Relaxed structures: CaGe2O5

In CaGe2O5, a fraction x of the Ca atoms was replaced by Mg. Every composition used one cell of 32 atoms with 4 of these sites, and the atoms and the lattice relaxed.

CaGe2O5 (Pbam), relaxed in r2SCAN (VASP):
{"group": "Pbam", "cell": {"a": 7.323, "b": 8.316, "c": 5.734}, "sites": [["Ca", "4g", 0.135, 0.3336, 0], ["Ge", "4e", 0, 0, 0.2469], ["Ge", "4h", 0.1085, 0.6458, 0.5], ["O", "4f", 0, 0.5, 0.2918], ["O", "4g", 0.1575, 0.0549, 0], ["O", "4h", 0.1566, 0.0717, 0.5], ["O", "8i", 0.1055, 0.7926, 0.2603]]}

CaGe2O5 (Pbam), relaxed in PBEsol (VASP):
{"group": "Pbam", "cell": {"a": 7.324, "b": 8.304, "c": 5.739}, "sites": [["Ca", "4g", 0.1349, 0.3336, 0], ["Ge", "4e", 0, 0, 0.2463], ["Ge", "4h", 0.1084, 0.6463, 0.5], ["O", "4f", 0, 0.5, 0.2907], ["O", "4g", 0.1587, 0.0555, 0], ["O", "4h", 0.1558, 0.0732, 0.5], ["O", "8i", 0.1065, 0.7922, 0.258]]}

Ca3MgGe8O20 (Pm), relaxed in PBEsol (VASP):
{"group": "Pm", "cell": {"a": 7.315, "b": 5.718, "c": 8.203, "beta": 90.04}, "sites": [["Ca", "1a", 0.3627, 0, 0.8355], ["Ca", "1a", 0.6353, 0, 0.1652], ["Ca", "1a", 0.8719, 0, 0.6597], ["Ge", "1b", 0.1113, 0.5, 0.6446], ["Ge", "1b", 0.3864, 0.5, 0.1479], ["Ge", "1b", 0.6084, 0.5, 0.8541], ["Ge", "1b", 0.8936, 0.5, 0.3499], ["Ge", "2c", 0.4993, 0.2463, 0.5009], ["Ge", "2c", 0.9978, 0.2452, 0.0029], ["Mg", "1a", 0.1661, 0, 0.3353], ["O", "1a", 0.1556, 0, 0.0714], ["O", "1a", 0.3355, 0, 0.5526], ["O", "1a", 0.6561, 0, 0.4434], ["O", "1a", 0.8425, 0, 0.9406], ["O", "1b", 0.1511, 0.5, 0.0774], ["O", "1b", 0.3484, 0.5, 0.5789], ["O", "1b", 0.6545, 0.5, 0.4233], ["O", "1b", 0.8446, 0.5, 0.9227], ["O", "2c", 0.011, 0.2873, 0.4914], ["O", "2c", 0.1083, 0.257, 0.7933], ["O", "2c", 0.382, 0.2555, 0.2952], ["O", "2c", 0.4972, 0.2908, 0.0015], ["O", "2c", 0.6087, 0.2555, 0.708], ["O", "2c", 0.8837, 0.2581, 0.2054]]}

CaMgGe4O10 (Pmc21), relaxed in PBEsol (VASP):
{"group": "Pmc2_1", "cell": {"a": 5.688, "b": 7.338, "c": 8.073}, "sites": [["Ca", "2a", 0, 0.1233, 0.8434], ["Ge", "2b", 0.5, 0.1433, 0.1509], ["Ge", "2b", 0.5, 0.3688, 0.8545], ["Ge", "4c", 0.2451, 0.2454, 0.4957], ["Mg", "2a", 0, 0.4212, 0.1591], ["O", "2a", 0, 0.0937, 0.562], ["O", "2a", 0, 0.407, 0.4292], ["O", "2b", 0.5, 0.0949, 0.5806], ["O", "2b", 0.5, 0.3937, 0.4129], ["O", "4c", 0.2546, 0.3683, 0.7028], ["O", "4c", 0.2562, 0.1256, 0.2953], ["O", "4c", 0.2869, 0.2678, 0.01]]}

CaMg3Ge8O20 (Pm), relaxed in PBEsol (VASP):
{"group": "Pm", "cell": {"a": 7.332, "b": 5.663, "c": 7.963, "beta": 90.11}, "sites": [["Ca", "1a", 0.3711, 0, 0.1539], ["Ge", "1b", 0.1095, 0.5, 0.3511], ["Ge", "1b", 0.3876, 0.5, 0.8469], ["Ge", "1b", 0.6188, 0.5, 0.1449], ["Ge", "1b", 0.8831, 0.5, 0.6502], ["Ge", "2c", 0.0019, 0.2441, 0.0016], ["Ge", "2c", 0.4952, 0.2451, 0.5029], ["Mg", "1a", 0.1599, 0, 0.6547], ["Mg", "1a", 0.6731, 0, 0.843], ["Mg", "1a", 0.8379, 0, 0.348], ["O", "1a", 0.1513, 0, 0.9218], ["O", "1a", 0.3384, 0, 0.4392], ["O", "1a", 0.6535, 0, 0.5742], ["O", "1a", 0.8442, 0, 0.0747], ["O", "1b", 0.1499, 0.5, 0.9153], ["O", "1b", 0.35, 0.5, 0.4111], ["O", "1b", 0.6422, 0.5, 0.5907], ["O", "1b", 0.8567, 0.5, 0.0925], ["O", "2c", 0.125, 0.2546, 0.2035], ["O", "2c", 0.363, 0.2562, 0.6995], ["O", "2c", 0.5147, 0.2865, 0.9875], ["O", "2c", 0.6215, 0.2521, 0.2976], ["O", "2c", 0.871, 0.2564, 0.8012], ["O", "2c", 0.994, 0.2821, 0.5001]]}

MgGe2O5 (Pbam), relaxed in PBEsol (VASP):
{"group": "Pbam", "cell": {"a": 7.356, "b": 7.825, "c": 5.631}, "sites": [["Ge", "4e", 0, 0, 0.2441], ["Ge", "4h", 0.1173, 0.6508, 0.5], ["Mg", "4g", 0.1632, 0.3521, 0], ["O", "4f", 0, 0.5, 0.2812], ["O", "4g", 0.1527, 0.0797, 0], ["O", "4h", 0.142, 0.0966, 0.5], ["O", "8i", 0.1371, 0.803, 0.2548]]}
